Relaxed structures: Ni5GaP

Biaxial strain was applied to Ni5GaP in the (100) plane. Positive strain is tensile. The atoms and the rest of the lattice relaxed, so that the only stress is the imposed one.

Ni5GaP (P4/mmm), relaxed in HSE12 (our DFT code):
{"group": "P4/mmm", "cell": {"a": 3.554, "c": 6.175}, "sites": [["Ga", "1c", 0.5, 0.5, 0], ["Ni", "1a", 0, 0, 0], ["Ni", "4i", 0, 0.5, 0.2905], ["P", "1b", 0, 0, 0.5]]}

Ni5GaP (P4/mmm), -1.6% biaxial strain in the (100) plane, relaxed in r2SCAN (our DFT code):
{"group": "Pmmm", "cell": {"a": 3.519, "b": 3.632, "c": 6.061}, "sites": [["Ga", "1f", 0.5, 0.5, 0], ["Ni", "1a", 0, 0, 0], ["Ni", "2r", 0, 0.5, 0.2885], ["Ni", "2s", 0.5, 0, 0.2867], ["P", "1c", 0, 0, 0.5]]}

Ni5GaP (P4/mmm), -1.6% biaxial strain in the (100) plane, relaxed in PBEsol (our DFT code):
{"group": "Pmmm", "cell": {"a": 3.511, "b": 3.624, "c": 6.043}, "sites": [["Ga", "1f", 0.5, 0.5, 0], ["Ni", "1a", 0, 0, 0], ["Ni", "2r", 0, 0.5, 0.289], ["Ni", "2s", 0.5, 0, 0.287], ["P", "1c", 0, 0, 0.5]]}

Ni5GaP (P4/mmm), -1.6% biaxial strain in the (100) plane, relaxed in r2SCAN+rVV10 (our DFT code):
{"group": "Pmmm", "cell": {"a": 3.508, "b": 3.621, "c": 6.042}, "sites": [["Ga", "1f", 0.5, 0.5, 0], ["Ni", "1a", 0, 0, 0], ["Ni", "2r", 0, 0.5, 0.2883], ["Ni", "2s", 0.5, 0, 0.2864], ["P", "1c", 0, 0, 0.5]]}

Ni5GaP (P4/mmm), -1.6% biaxial strain in the (100) plane, relaxed in HSE06 (our DFT code):
{"group": "Pmmm", "cell": {"a": 3.509, "b": 3.622, "c": 6.084}, "sites": [["Ga", "1f", 0.5, 0.5, 0], ["Ni", "1a", 0, 0, 0], ["Ni", "2r", 0, 0.5, 0.2903], ["Ni", "2s", 0.5, 0, 0.2887], ["P", "1c", 0, 0, 0.5]]}

Ni5GaP (P4/mmm), -1.6% biaxial strain in the (100) plane, relaxed in HSE12 (our DFT code):
{"group": "Pmmm", "cell": {"a": 3.498, "b": 3.611, "c": 6.075}, "sites": [["Ga", "1f", 0.5, 0.5, 0], ["Ni", "1a", 0, 0, 0], ["Ni", "2r", 0, 0.5, 0.2905], ["Ni", "2s", 0.5, 0, 0.289], ["P", "1c", 0, 0, 0.5]]}

Ni5GaP (P4/mmm), -1.6% biaxial strain in the (100) plane, relaxed in LDA (CP2K):
{"group": "Pmmm", "cell": {"a": 3.478, "b": 3.593, "c": 5.989}, "sites": [["Ga", "1f", 0.5, 0.5, 0], ["Ni", "1a", 0, 0, 0], ["Ni", "2r", 0, 0.5, 0.288], ["Ni", "2s", 0.5, 0, 0.2856], ["P", "1c", 0, 0, 0.5]]}

Ni5GaP (P4/mmm), -0.8% biaxial strain in the (100) plane, relaxed in r2SCAN (our DFT code):
{"group": "Pmmm", "cell": {"a": 3.547, "b": 3.604, "c": 6.11}, "sites": [["Ga", "1f", 0.5, 0.5, 0], ["Ni", "1a", 0, 0, 0], ["Ni", "2r", 0, 0.5, 0.2883], ["Ni", "2s", 0.5, 0, 0.2874], ["P", "1c", 0, 0, 0.5]]}

Ni5GaP (P4/mmm), -0.8% biaxial strain in the (100) plane, relaxed in PBEsol (our DFT code):
{"group": "Pmmm", "cell": {"a": 3.539, "b": 3.596, "c": 6.092}, "sites": [["Ga", "1f", 0.5, 0.5, 0], ["Ni", "1a", 0, 0, 0], ["Ni", "2r", 0, 0.5, 0.2888], ["Ni", "2s", 0.5, 0, 0.2878], ["P", "1c", 0, 0, 0.5]]}

Ni5GaP (P4/mmm), -0.8% biaxial strain in the (100) plane, relaxed in r2SCAN+rVV10 (our DFT code):
{"group": "Pmmm", "cell": {"a": 3.537, "b": 3.593, "c": 6.091}, "sites": [["Ga", "1f", 0.5, 0.5, 0], ["Ni", "1a", 0, 0, 0], ["Ni", "2r", 0, 0.5, 0.2881], ["Ni", "2s", 0.5, 0, 0.2872], ["P", "1c", 0, 0, 0.5]]}

Ni5GaP (P4/mmm), -0.8% biaxial strain in the (100) plane, relaxed in HSE06 (our DFT code):
{"group": "Pmmm", "cell": {"a": 3.537, "b": 3.593, "c": 6.134}, "sites": [["Ga", "1f", 0.5, 0.5, 0], ["Ni", "1a", 0, 0, 0], ["Ni", "2r", 0, 0.5, 0.2903], ["Ni", "2s", 0.5, 0, 0.2895], ["P", "1c", 0, 0, 0.5]]}

Ni5GaP (P4/mmm), -0.8% biaxial strain in the (100) plane, relaxed in HSE12 (our DFT code):
{"group": "Pmmm", "cell": {"a": 3.526, "b": 3.582, "c": 6.124}, "sites": [["Ga", "1f", 0.5, 0.5, 0], ["Ni", "1a", 0, 0, 0], ["Ni", "2r", 0, 0.5, 0.2904], ["Ni", "2s", 0.5, 0, 0.2897], ["P", "1c", 0, 0, 0.5]]}

Ni5GaP (P4/mmm), -0.8% biaxial strain in the (100) plane, relaxed in LDA (CP2K):
{"group": "Pmmm", "cell": {"a": 3.506, "b": 3.564, "c": 6.038}, "sites": [["Ga", "1f", 0.5, 0.5, 0], ["Ni", "1a", 0, 0, 0], ["Ni", "2r", 0, 0.5, 0.2876], ["Ni", "2s", 0.5, 0, 0.2864], ["P", "1c", 0, 0, 0.5]]}

Ni5GaP (P4/mmm), +0.8% biaxial strain in the (100) plane, relaxed in r2SCAN (our DFT code):
{"group": "Pmmm", "cell": {"a": 3.548, "b": 3.605, "c": 6.209}, "sites": [["Ga", "1f", 0.5, 0.5, 0], ["Ni", "1a", 0, 0, 0], ["Ni", "2r", 0, 0.5, 0.2889], ["Ni", "2s", 0.5, 0, 0.288], ["P", "1c", 0, 0, 0.5]]}

Ni5GaP (P4/mmm), +0.8% biaxial strain in the (100) plane, relaxed in PBEsol (our DFT code):
{"group": "Pmmm", "cell": {"a": 3.539, "b": 3.596, "c": 6.191}, "sites": [["Ga", "1f", 0.5, 0.5, 0], ["Ni", "1a", 0, 0, 0], ["Ni", "2r", 0, 0.5, 0.2894], ["Ni", "2s", 0.5, 0, 0.2884], ["P", "1c", 0, 0, 0.5]]}

Ni5GaP (P4/mmm), +0.8% biaxial strain in the (100) plane, relaxed in r2SCAN+rVV10 (our DFT code):
{"group": "Pmmm", "cell": {"a": 3.537, "b": 3.594, "c": 6.189}, "sites": [["Ga", "1f", 0.5, 0.5, 0], ["Ni", "1a", 0, 0, 0], ["Ni", "2r", 0, 0.5, 0.2887], ["Ni", "2s", 0.5, 0, 0.2877], ["P", "1c", 0, 0, 0.5]]}

Ni5GaP (P4/mmm), +0.8% biaxial strain in the (100) plane, relaxed in HSE06 (our DFT code):
{"group": "Pmmm", "cell": {"a": 3.538, "b": 3.594, "c": 6.233}, "sites": [["Ga", "1f", 0.5, 0.5, 0], ["Ni", "1a", 0, 0, 0], ["Ni", "2r", 0, 0.5, 0.2911], ["Ni", "2s", 0.5, 0, 0.2903], ["P", "1c", 0, 0, 0.5]]}

Ni5GaP (P4/mmm), +0.8% biaxial strain in the (100) plane, relaxed in HSE12 (our DFT code):
{"group": "Pmmm", "cell": {"a": 3.526, "b": 3.583, "c": 6.223}, "sites": [["Ga", "1f", 0.5, 0.5, 0], ["Ni", "1a", 0, 0, 0], ["Ni", "2r", 0, 0.5, 0.2912], ["Ni", "2s", 0.5, 0, 0.2905], ["P", "1c", 0, 0, 0.5]]}

Ni5GaP (P4/mmm), +0.8% biaxial strain in the (100) plane, relaxed in LDA (CP2K):
{"group": "Pmmm", "cell": {"a": 3.505, "b": 3.563, "c": 6.135}, "sites": [["Ga", "1f", 0.5, 0.5, 0], ["Ni", "1a", 0, 0, 0], ["Ni", "2r", 0, 0.5, 0.2881], ["Ni", "2s", 0.5, 0, 0.2869], ["P", "1c", 0, 0, 0.5]]}

Ni5GaP (P4/mmm), +1.6% biaxial strain in the (100) plane, relaxed in r2SCAN (our DFT code):
{"group": "Pmmm", "cell": {"a": 3.519, "b": 3.633, "c": 6.258}, "sites": [["Ga", "1f", 0.5, 0.5, 0], ["Ni", "1a", 0, 0, 0], ["Ni", "2r", 0, 0.5, 0.2896], ["Ni", "2s", 0.5, 0, 0.2878], ["P", "1c", 0, 0, 0.5]]}

Ni5GaP (P4/mmm), +1.6% biaxial strain in the (100) plane, relaxed in PBEsol (our DFT code):
{"group": "Pmmm", "cell": {"a": 3.51, "b": 3.625, "c": 6.24}, "sites": [["Ga", "1f", 0.5, 0.5, 0], ["Ni", "1a", 0, 0, 0], ["Ni", "2r", 0, 0.5, 0.2903], ["Ni", "2s", 0.5, 0, 0.2882], ["P", "1c", 0, 0, 0.5]]}

Ni5GaP (P4/mmm), +1.6% biaxial strain in the (100) plane, relaxed in r2SCAN+rVV10 (our DFT code):
{"group": "Pmmm", "cell": {"a": 3.508, "b": 3.622, "c": 6.238}, "sites": [["Ga", "1f", 0.5, 0.5, 0], ["Ni", "1a", 0, 0, 0], ["Ni", "2r", 0, 0.5, 0.2894], ["Ni", "2s", 0.5, 0, 0.2875], ["P", "1c", 0, 0, 0.5]]}

Ni5GaP (P4/mmm), +1.6% biaxial strain in the (100) plane, relaxed in HSE06 (our DFT code):
{"group": "Pmmm", "cell": {"a": 3.507, "b": 3.623, "c": 6.282}, "sites": [["Ga", "1f", 0.5, 0.5, 0], ["Ni", "1a", 0, 0, 0], ["Ni", "2r", 0, 0.5, 0.2919], ["Ni", "2s", 0.5, 0, 0.2903], ["P", "1c", 0, 0, 0.5]]}

Ni5GaP (P4/mmm), +1.6% biaxial strain in the (100) plane, relaxed in HSE12 (our DFT code):
{"group": "Pmmm", "cell": {"a": 3.495, "b": 3.612, "c": 6.272}, "sites": [["Ga", "1f", 0.5, 0.5, 0], ["Ni", "1a", 0, 0, 0], ["Ni", "2r", 0, 0.5, 0.2921], ["Ni", "2s", 0.5, 0, 0.2905], ["P", "1c", 0, 0, 0.5]]}

Ni5GaP (P4/mmm), +1.6% biaxial strain in the (100) plane, relaxed in LDA (CP2K):
{"group": "Pmmm", "cell": {"a": 3.475, "b": 3.591, "c": 6.184}, "sites": [["Ga", "1f", 0.5, 0.5, 0], ["Ni", "1a", 0, 0, 0], ["Ni", "2r", 0, 0.5, 0.2889], ["Ni", "2s", 0.5, 0, 0.2865], ["P", "1c", 0, 0, 0.5]]}

Ni5GaP (P4/mmm), +1.6% biaxial strain in the (100) plane, other dimensions held, relaxed in r2SCAN (our DFT code):
{"group": "Pmmm", "cell": {"a": 3.576, "b": 3.633, "c": 6.258}, "sites": [["Ga", "1f", 0.5, 0.5, 0], ["Ni", "1a", 0, 0, 0], ["Ni", "2r", 0, 0.5, 0.2891], ["Ni", "2s", 0.5, 0, 0.2883], ["P", "1c", 0, 0, 0.5]]}

Ni5GaP (P4/mmm), +1.6% biaxial strain in the (100) plane, other dimensions held, relaxed in PBEsol (our DFT code):
{"group": "Pmmm", "cell": {"a": 3.568, "b": 3.625, "c": 6.24}, "sites": [["Ga", "1f", 0.5, 0.5, 0], ["Ni", "1a", 0, 0, 0], ["Ni", "2r", 0, 0.5, 0.2897], ["Ni", "2s", 0.5, 0, 0.2888], ["P", "1c", 0, 0, 0.5]]}

Ni5GaP (P4/mmm), +1.6% biaxial strain in the (100) plane, other dimensions held, relaxed in r2SCAN+rVV10 (our DFT code):
{"group": "Pmmm", "cell": {"a": 3.565, "b": 3.622, "c": 6.238}, "sites": [["Ga", "1f", 0.5, 0.5, 0], ["Ni", "1a", 0, 0, 0], ["Ni", "2r", 0, 0.5, 0.2889], ["Ni", "2s", 0.5, 0, 0.288], ["P", "1c", 0, 0, 0.5]]}

Ni5GaP (P4/mmm), +1.6% biaxial strain in the (100) plane, other dimensions held, relaxed in HSE06 (our DFT code):
{"group": "Pmmm", "cell": {"a": 3.566, "b": 3.623, "c": 6.282}, "sites": [["Ga", "1f", 0.5, 0.5, 0], ["Ni", "1a", 0, 0, 0], ["Ni", "2r", 0, 0.5, 0.2914], ["Ni", "2s", 0.5, 0, 0.2907], ["P", "1c", 0, 0, 0.5]]}

Ni5GaP (P4/mmm), +1.6% biaxial strain in the (100) plane, other dimensions held, relaxed in HSE12 (our DFT code):
{"group": "Pmmm", "cell": {"a": 3.555, "b": 3.612, "c": 6.272}, "sites": [["Ga", "1f", 0.5, 0.5, 0], ["Ni", "1a", 0, 0, 0], ["Ni", "2r", 0, 0.5, 0.2916], ["Ni", "2s", 0.5, 0, 0.291], ["P", "1c", 0, 0, 0.5]]}

Ni5GaP (P4/mmm), +1.6% biaxial strain in the (100) plane, other dimensions held, relaxed in LDA (CP2K):
{"group": "Pmmm", "cell": {"a": 3.534, "b": 3.591, "c": 6.184}, "sites": [["Ga", "1f", 0.5, 0.5, 0], ["Ni", "1a", 0, 0, 0], ["Ni", "2r", 0, 0.5, 0.2882], ["Ni", "2s", 0.5, 0, 0.2872], ["P", "1c", 0, 0, 0.5]]}
